Relaxed structures: TiCrAs

In TiCrAs, one As atom in 9 (next to 6 Cr and 3 Ti) was replaced by Al or P. All runs used one cell of 27 atoms, in which the atoms and the lattice relaxed.

Al substituting for As (next to 6 Cr and 3 Ti) in TiCrAs (P-62m), 1 in 9, spin-polarized, relaxed in PBEsol:
{"group": "R3m", "cell": {"a": 11.377, "c": 9.882}, "sites": [["Al", "3a", 0, 0, 0.6657], ["As", "3a", 0, 0, 0.3347], ["As", "3a", 0, 0, 0.9996], ["As", "18c", 0.0008, 0.3335, 0.8333], ["Cr", "9b", 0.1708, 0.0854, 0.1672], ["Cr", "9b", 0.1731, 0.0865, 0.8371], ["Cr", "9b", 0.174, 0.087, 0.4956], ["Ti", "9b", 0.0621, 0.531, 0.9999], ["Ti", "9b", 0.0634, 0.5317, 0.3326], ["Ti", "9b", 0.0643, 0.5321, 0.6675]]}

Al substituting for As (next to 6 Cr and 3 Ti) in TiCrAs (P-62m), 1 in 9, spin-polarized, relaxed in r2SCAN (doubtful):
{"group": "R3m", "cell": {"a": 11.278, "c": 11.028}, "sites": [["Al", "3a", 0, 0, 0.6668], ["As", "3a", 0, 0, 0.0004], ["As", "3a", 0, 0, 0.3332], ["As", "18c", 0.0001, 0.3332, 0.1666], ["Cr", "9b", 0.1651, 0.0825, 0.4986], ["Cr", "9b", 0.1652, 0.0826, 0.8348], ["Cr", "9b", 0.166, 0.083, 0.1669], ["Ti", "9b", 0.054, 0.527, 0.0002], ["Ti", "9b", 0.0555, 0.5277, 0.3334], ["Ti", "9b", 0.0568, 0.5284, 0.6662]]}

P substituting for As (next to 6 Cr and 3 Ti) in TiCrAs (P-62m), 1 in 9, relaxed in PBEsol:
{"group": "R3m", "cell": {"a": 11.312, "c": 9.836}, "sites": [["As", "3a", 0, 0, 0.3349], ["As", "3a", 0, 0, 0.998], ["As", "18c", 0.0001, 0.3333, 0.5], ["Cr", "9b", 0.1679, 0.0839, 0.5075], ["Cr", "9b", 0.1683, 0.0841, 0.8261], ["Cr", "9b", 0.1705, 0.0853, 0.1664], ["P", "3a", 0, 0, 0.6672], ["Ti", "9b", 0.065, 0.5325, 0.6664], ["Ti", "9b", 0.0654, 0.5327, 0.0004], ["Ti", "9b", 0.0692, 0.5346, 0.3332]]}

P substituting for As (next to 6 Cr and 3 Ti) in TiCrAs (P-62m), 1 in 9, relaxed in r2SCAN:
{"group": "R3m", "cell": {"a": 11.377, "c": 9.923}, "sites": [["As", "3a", 0, 0, 0.3349], ["As", "3a", 0, 0, 0.9981], ["As", "18c", 0.0003, 0.3334, 0.5], ["Cr", "9b", 0.1681, 0.0841, 0.5077], ["Cr", "9b", 0.1683, 0.0841, 0.8256], ["Cr", "9b", 0.1708, 0.0854, 0.1667], ["P", "3a", 0, 0, 0.6671], ["Ti", "9b", 0.0659, 0.5329, 0.0003], ["Ti", "9b", 0.0661, 0.533, 0.6665], ["Ti", "9b", 0.0707, 0.5354, 0.3333]]}
